Relaxed structures: WGeSi

Films of WGeSi were cut with (100) or (110) faces. Each has the bulk's composition, and bare surfaces. The in-plane lattice was held at the bulk's, and all atoms relaxed.

The (100) surface of WGeSi (I4mm), 9.8 Å film, relaxed in PBEsol (GPAW):
18
Lattice="3.2564 0 0 0 8.0151 0 0 0 21.1433" pbc="T T F"
Ge 1.628 6.604 6.402
Si 1.628 1.41 6.548
W 1.628 4.011 6.705
W 0 0.016 8.139
Ge 0 2.656 8.144
Si 0 5.36 8.072
Si 1.628 1.305 9.745
Ge 1.628 6.669 9.727
W 1.628 4.029 9.789
W 0 0.022 11.354
Ge 0 2.662 11.416
Si 0 5.313 11.398
W 1.628 4.023 13.005
Ge 1.628 6.663 12.999
Si 1.628 1.353 13.071
W 0 0.004 14.438
Si 0 5.418 14.595
Ge 0 2.596 14.741
